Relaxed structures: CaAl2Ge2

In CaAl2Ge2, every Al atom was replaced by Si or Sn. Each began in the structure of CaAl2Ge2, and the atoms and the lattice relaxed within its symmetry.

CaAl2Ge2 (P-3m1), relaxed in PBE+D3(BJ) (Quantum ESPRESSO):
{"group": "P-3m1", "cell": {"a": 4.159, "c": 7.022}, "sites": [["Al", "2d", "1/3", "2/3", 0.6289], ["Ca", "1a", 0, 0, 0], ["Ge", "2d", "1/3", "2/3", 0.2562]]}

CaAl2Ge2 (P-3m1), relaxed in revPBE+D3(BJ) (CP2K):
{"group": "P-3m1", "cell": {"a": 4.125, "c": 6.972}, "sites": [["Al", "2d", "1/3", "2/3", 0.6276], ["Ca", "1a", 0, 0, 0], ["Ge", "2d", "1/3", "2/3", 0.2558]]}

CaSi2Ge2 (P-3m1), relaxed in PBE+D3(BJ) (Quantum ESPRESSO):
{"group": "P-3m1", "cell": {"a": 4.321, "c": 6.367}, "sites": [["Ca", "1a", 0, 0, 0], ["Ge", "2d", "1/3", "2/3", 0.3418], ["Si", "2d", "1/3", "2/3", 0.7301]]}

CaSi2Ge2 (P-3m1), relaxed in revPBE+D3(BJ) (CP2K):
{"group": "P-3m1", "cell": {"a": 4.286, "c": 6.286}, "sites": [["Ca", "1a", 0, 0, 0], ["Ge", "2d", "1/3", "2/3", 0.3401], ["Si", "2d", "1/3", "2/3", 0.7304]]}

CaSn2Ge2 (P-3m1), relaxed in PBE+D3(BJ) (Quantum ESPRESSO):
{"group": "P-3m1", "cell": {"a": 4.769, "c": 6.502}, "sites": [["Ca", "1a", 0, 0, 0], ["Ge", "2d", "1/3", "2/3", 0.231], ["Sn", "2d", "1/3", "2/3", 0.6598]]}

CaSn2Ge2 (P-3m1), relaxed in r2SCAN (our DFT code):
{"group": "P-3m1", "cell": {"a": 4.773, "c": 6.666}, "sites": [["Ca", "1a", 0, 0, 0], ["Ge", "2d", "1/3", "2/3", 0.2417], ["Sn", "2d", "1/3", "2/3", 0.6551]]}

CaSn2Ge2 (P-3m1), relaxed in revPBE+D3(BJ) (CP2K):
{"group": "P-3m1", "cell": {"a": 4.749, "c": 6.433}, "sites": [["Ca", "1a", 0, 0, 0], ["Ge", "2d", "1/3", "2/3", 0.2299], ["Sn", "2d", "1/3", "2/3", 0.6617]]}

CaSi2Ge2 (P-3m1), held on the lattice of CaAl2Ge2, relaxed in PBEsol (our DFT code):
{"group": "P-3m1", "cell": {"a": 4.166, "c": 7.031}, "sites": [["Ca", "1a", 0, 0, 0], ["Ge", "2d", "1/3", "2/3", 0.2745], ["Si", "2d", "1/3", "2/3", 0.636]]}

CaSi2Ge2 (P-3m1), held on the lattice of CaAl2Ge2, relaxed in PBE+D3(BJ) (Quantum ESPRESSO):
{"group": "P-3m1", "cell": {"a": 4.159, "c": 7.024}, "sites": [["Ca", "1a", 0, 0, 0], ["Ge", "2d", "1/3", "2/3", 0.2732], ["Si", "2d", "1/3", "2/3", 0.636]]}

CaSi2Ge2 (P-3m1), held on the lattice of CaAl2Ge2, relaxed in revPBE+D3(BJ) (CP2K):
{"group": "P-3m1", "cell": {"a": 4.125, "c": 6.975}, "sites": [["Ca", "1a", 0, 0, 0], ["Ge", "2d", "1/3", "2/3", 0.2723], ["Si", "2d", "1/3", "2/3", 0.6347]]}
